BaCo3Tl2Pb4 (Cmcm)

The starting structure is that of BaRh3Pb6 (Cmcm), with Rh replaced by Co, and the Pb on one of its sites replaced by Tl.

VASP relaxed the atoms and the lattice in PBE, with PBE PAW potentials (Co, Ba_sv_GW, Tl_d, Pb_d), a 520 eV cutoff, Gaussian smearing of 0.1 eV and 3×3×6 k-points along the computed cell's own vectors. The spins are collinear and spin–orbit coupling is left out, so no moment has an orbital part. An atom's moment is the part within a sphere round it, so the atoms' moments needn't add up to the cell's. In a test, such moments on V to Ni lay typically 0.2 to 0.4 μB from measured ordered moments. In a test, a search of spin orders like the one below ended with antiparallel spins for three in four known antiferromagnets, and with parallel ones for seven in eight ferromagnets.

Computing times, on virtual CPUs of a shared Intel Xeon server
Method | k-points | Work | Runs | Total CPU time
PBE (VASP) | 3×3×6 | 1 cell of 20 atoms, relaxed | 5 | 11 h
A total includes any relaxation, mostly from another method's geometry, and further runs for band edges, spin states, other properties or references, whose cells and meshes can differ.

The PBE formation energy is against the pure elements, each relaxed by the same method, and has no fitted corrections. In a test on known compounds, such values lay typically 0.05 eV per atom from measured enthalpies, and over 0.18 in one case of ten.

Net spin moment of the 20-atom cell: PBE gives 2.26 μB
Formation energy: PBE gives 0.107 eV/atom
Volume: PBE gives 24.53 Å³ per atom

In PBE the state given has parallel spins, and no gap or one of under 0.1 eV. Its spins started with sizes of 2.5 μB on Co. The crystal was first relaxed from a start with parallel spins, and one other pattern of signs was then tried at that geometry. The first state is the one given. The other had antiparallel spins that cancel, and lay 14 meV per atom of Co above it. An order that wasn't tried may lie lower. The relaxation kept the symmetry of the atoms and their starting spins. Any distortions of under 0.02 Å were then averaged out.

As the formation energy is positive, the crystal is unstable against its elements in this method.

The crystal is orthorhombic (Cmcm). Its 20-atom cell in fractional coordinates:
a, b, c = 13.889, 13.889, 4.4 Å; α, β, γ = 90°, 90°, 144.69°
Co 0.9701 0.4087 0.25
Co 0.967 0.033 0.25
Co 0.0299 0.5913 0.75
Co 0.033 0.967 0.75
Co 0.4087 0.9701 0.75
Co 0.5913 0.0299 0.25
Ba 0.5875 0.4125 0.75
Ba 0.4125 0.5875 0.25
Tl 0.7518 0.8457 0.75
Tl 0.8457 0.7518 0.25
Tl 0.1543 0.2482 0.75
Tl 0.2482 0.1543 0.25
Pb 0.53 0.874 0.75
Pb 0.126 0.47 0.75
Pb 0.874 0.53 0.25
Pb 0.7494 0.2506 0.75
Pb 0.2506 0.7494 0.25
Pb 0.1349 0.8651 0.75
Pb 0.8651 0.1349 0.25
Pb 0.47 0.126 0.25

Spin moments in μB, in the same order of atoms:
PBE: 0.14 1.02 0.14 1.02 0.14 0.14 −0.01 −0.01 −0.02 −0.02 −0.02 −0.02 0.00 0.00 0.00 0.00 0.00 0.00 0.00 0.00